Relaxed structures: Li2BaMnV2O8

One point defect at a time was put into Li2BaMnV2O8: Li vacancy; O vacancy (5-fold site); O vacancy (4-fold site). The perfect cell has 42 atoms. Its lattice was held, and the atoms relaxed.

Li2BaMnV2O8 (P-3), spin-polarized, relaxed in r2SCAN:
{"group": "P-3", "cell": {"a": 5.254, "c": 7.236}, "sites": [["Ba", "1a", 0, 0, 0], ["Li", "2d", "1/3", "2/3", 0.2633], ["Mn", "1b", 0, 0, 0.5], ["O", "2d", "1/3", "2/3", 0.9853], ["O", "6g", 0.0358, 0.338, 0.6824], ["V", "2d", "1/3", "2/3", 0.7514]]}

Li2BaMnV2O8 (P-3), spin-polarized, relaxed in PBEsol:
{"group": "P-3", "cell": {"a": 5.227, "c": 7.148}, "sites": [["Ba", "1a", 0, 0, 0], ["Li", "2d", "1/3", "2/3", 0.2671], ["Mn", "1b", 0, 0, 0.5], ["O", "2d", "1/3", "2/3", 0.988], ["O", "6g", 0.0366, 0.3336, 0.6804], ["V", "2d", "1/3", "2/3", 0.7512]]}

A neutral Li vacancy in Li2BaMnV2O8 (P-3), 42-atom cell, spin-polarized, relaxed in r2SCAN:
41
Lattice="2.6269 -4.5499 -7.2359 -5.2538 0 -7.2359 2.6269 4.5499 -7.2359" pbc="T T T"
Mn 0.014 0.007 -18.097
O -0.952 -1.365 -16.93
O -0.687 1.519 -16.766
O 1.662 -0.185 -16.749
Ba -2.621 -4.439 -14.448
Ba -0.093 -0.058 -14.449
O -0.085 -3.003 -14.347
O -2.605 1.418 -14.348
V -0.011 -3.047 -12.649
Li 2.632 -1.521 -12.564
V -2.605 1.504 -12.65
V 2.63 1.53 -12.649
Li 0.005 3.03 -12.597
O 0.974 1.331 -12.208
O -1.95 3.038 -12.211
O -1.594 -3.33 -12.073
O 0.682 -1.544 -12.14
O 3.587 0.179 -12.14
O -1.568 0.275 -12.073
Mn -0.01 0 -10.861
O 1.928 -3.044 -9.696
O 1.66 -0.149 -9.697
O -0.967 -1.362 -9.532
O -3.587 -0.165 -9.531
O -0.669 1.522 -9.512
O 1.645 3.2 -9.51
V 2.63 -1.52 -9.23
Li -0.009 -3.044 -9.146
V -2.622 -1.52 -9.052
Li -2.611 1.506 -9.145
Li 2.632 1.527 -9.145
V 0.004 3.029 -9.005
O 2.629 -1.52 -7.574
O -2.621 -1.52 -7.365
O 0.002 3.029 -7.317
Ba 0.102 -0.063 -7.212
O 0.075 -2.979 -7.112
O -1.637 0.169 -4.975
O 1.001 1.353 -4.906
O 0.55 -1.508 -4.839
Mn 0.009 -0.018 -3.625

A neutral Li vacancy in Li2BaMnV2O8 (P-3), 42-atom cell, spin-polarized, relaxed in PBEsol:
41
Lattice="2.6133 -4.5263 -7.1479 -5.2266 0 -7.1479 2.6133 4.5263 -7.1479" pbc="T T T"
Mn 0.013 0.005 -17.876
O -0.936 -1.342 -16.73
O 1.63 -0.187 -16.558
O -0.67 1.491 -16.572
Ba -2.606 -4.415 -14.275
Ba -0.097 -0.059 -14.275
O -0.09 -2.982 -14.194
O -2.597 1.406 -14.194
V -0.013 -3.028 -12.497
V -2.596 1.494 -12.497
V 2.621 1.523 -12.497
Li 2.617 -1.512 -12.386
Li 0.004 3.013 -12.419
O 0.966 1.307 -12.054
O -1.955 3.035 -12.053
O 0.665 -1.517 -11.98
O 3.591 0.18 -11.98
O -1.596 -3.33 -11.918
O -1.543 0.274 -11.92
Mn -0.008 -0.001 -10.728
O 1.93 -3.045 -9.581
O 1.636 -0.15 -9.582
O -0.953 -1.336 -9.423
O -3.59 -0.167 -9.424
O -0.649 1.496 -9.409
O 1.646 3.207 -9.41
Li -0.009 -3.029 -9.056
V 2.618 -1.512 -9.109
Li -2.595 1.496 -9.057
Li 2.618 1.521 -9.056
V -2.609 -1.513 -8.942
V 0.004 3.014 -8.897
O 2.619 -1.511 -7.45
O -2.609 -1.513 -7.256
O 0.004 3.014 -7.208
Ba 0.103 -0.064 -7.127
O 0.086 -2.96 -7.046
O -1.612 0.173 -4.906
O 0.537 -1.481 -4.771
O 0.983 1.325 -4.832
Mn 0.008 -0.015 -3.58

A neutral O vacancy (5-fold site) in Li2BaMnV2O8 (P-3), 42-atom cell, spin-polarized, relaxed in r2SCAN (doubtful: the cell's symmetry or starting geometry may have kept it from a lower structure):
{"group": "R3", "cell": {"a": 9.1, "c": 21.708}, "sites": [["Ba", "9b", 0.001, 0.6688, 0.6681], ["Li", "3a", 0, 0, 0.2105], ["Li", "3a", 0, 0, 0.5837], ["Li", "3a", 0, 0, 0.9132], ["Li", "9b", 0.0006, 0.3272, 0.4201], ["Mn", "9b", 0.0082, 0.6683, 0.4998], ["O", "3a", 0, 0, 0.0034], ["O", "3a", 0, 0, 0.672], ["O", "9b", 0.0014, 0.3187, 0.3282], ["O", "9b", 0.0878, 0.8819, 0.107], ["O", "9b", 0.0892, 0.8677, 0.4382], ["O", "9b", 0.0963, 0.887, 0.7732], ["O", "9b", 0.2062, 0.4223, 0.5631], ["O", "9b", 0.2097, 0.4254, 0.2259], ["O", "9b", 0.2128, 0.7863, 0.8926], ["V", "3a", 0, 0, 0.0813], ["V", "3a", 0, 0, 0.4498], ["V", "3a", 0, 0, 0.7503], ["V", "9b", 0.0005, 0.3288, 0.25]]}

A neutral O vacancy (5-fold site) in Li2BaMnV2O8 (P-3), 42-atom cell, spin-polarized, relaxed in PBEsol (doubtful: the result may have an error that comes from the set-up or the analysis):
{"group": "R3", "cell": {"a": 9.053, "c": 21.444}, "sites": [["Ba", "9b", 0.0007, 0.6688, 0.6675], ["Li", "3a", 0, 0, 0.2153], ["Li", "3a", 0, 0, 0.5771], ["Li", "3a", 0, 0, 0.9107], ["Li", "9b", 0.0027, 0.3349, 0.0884], ["Mn", "9b", 0.0052, 0.6698, 0.5003], ["O", "3a", 0, 0, 0.0028], ["O", "3a", 0, 0, 0.6708], ["O", "9b", 0.009, 0.3398, 0.9966], ["O", "9b", 0.0852, 0.878, 0.1078], ["O", "9b", 0.0894, 0.8704, 0.438], ["O", "9b", 0.0906, 0.8806, 0.7737], ["O", "9b", 0.2071, 0.4194, 0.5609], ["O", "9b", 0.2083, 0.4174, 0.2277], ["O", "9b", 0.2089, 0.7853, 0.8934], ["V", "3a", 0, 0, 0.0817], ["V", "3a", 0, 0, 0.4383], ["V", "3a", 0, 0, 0.75], ["V", "9b", 0.0046, 0.3366, 0.9176]]}

A neutral O vacancy (4-fold site) in Li2BaMnV2O8 (P-3), 42-atom cell, spin-polarized, relaxed in r2SCAN (doubtful: the result may have an error that comes from the set-up or the analysis):
41
Lattice="2.6269 -4.5499 -7.2359 -5.2538 0 -7.2359 2.6269 4.5499 -7.2359" pbc="T T T"
Mn 0.043 -0.002 -18.105
O -0.965 -1.291 -16.756
O 1.647 -0.149 -16.762
O -0.067 2.877 -14.597
O -0.012 -3.055 -14.369
Ba 0.029 -0.015 -14.436
O 2.656 1.482 -14.35
V -0.001 -3.051 -12.677
V -2.633 1.51 -12.683
V 2.642 1.51 -12.659
Li -2.624 -1.519 -12.552
Li 2.634 -1.515 -12.551
Li 0 2.999 -12.603
O -1.649 -3.187 -12.176
O 0.705 -1.554 -12.187
O -1.682 0.162 -12.182
O 0.996 1.36 -12.164
O -1.924 3.004 -12.19
O 3.594 0.171 -12.12
Mn 0.006 -0.014 -10.851
O -0.914 -1.421 -9.577
O 1.943 -2.971 -9.55
O -3.621 -0.146 -9.548
O 1.695 -0.121 -9.525
O -0.714 1.545 -9.54
O 1.611 3.197 -9.533
Li 0.007 -3.037 -9.134
Li -2.648 1.518 -9.149
Li 2.562 1.569 -9.098
V 2.636 -1.481 -9.032
V -2.553 -1.4 -9.022
V -0.03 3.041 -9.032
O 2.629 -1.505 -7.341
O -0.022 3.031 -7.337
Ba 0.005 0.004 -7.24
O 2.59 1.502 -7.142
O 0.699 -1.536 -4.939
O -1.686 0.14 -4.949
O 0.981 1.379 -4.933
Mn -0.003 0.004 -3.616
Ba 0.003 -0.002 -0.016

A neutral O vacancy (4-fold site) in Li2BaMnV2O8 (P-3), 42-atom cell, spin-polarized, relaxed in PBEsol (doubtful: the result may have an error that comes from the set-up or the analysis):
41
Lattice="2.6133 -4.5263 -7.1479 -5.2266 0 -7.1479 2.6133 4.5263 -7.1479" pbc="T T T"
Mn 0.035 0.016 -17.874
O -0.952 -1.259 -16.566
O 1.613 -0.153 -16.573
O -0.075 2.855 -14.413
Ba 0.028 -0.023 -14.262
O -0.016 -3.041 -14.213
O 2.643 1.471 -14.198
V 0 -3.035 -12.52
V -2.617 1.503 -12.527
V 2.627 1.506 -12.506
Li -2.609 -1.511 -12.369
Li 2.622 -1.504 -12.367
Li -0.002 2.985 -12.421
O -1.648 -3.191 -12.007
O 0.687 -1.526 -12.023
O -1.646 0.165 -12.018
O 3.6 0.181 -11.954
O 0.98 1.333 -12.006
O -1.93 3.009 -12.033
Mn 0.009 -0.008 -10.723
O -0.91 -1.395 -9.476
O -3.619 -0.165 -9.451
O 1.953 -2.982 -9.447
O 1.657 -0.13 -9.425
O -0.692 1.516 -9.438
O 1.615 3.205 -9.432
Li -2.63 1.507 -9.062
Li 0.009 -3.027 -9.045
Li 2.565 1.558 -9.027
V 2.622 -1.475 -8.924
V -2.542 -1.404 -8.92
V -0.028 3.025 -8.925
O 2.614 -1.498 -7.232
Ba 0.017 0.018 -7.15
O -0.022 3.014 -7.229
O 2.574 1.492 -7.074
O 0.678 -1.502 -4.872
O -1.65 0.141 -4.876
O 0.969 1.349 -4.854
Mn -0.005 0 -3.574
Ba -0.001 -0.003 -0.011
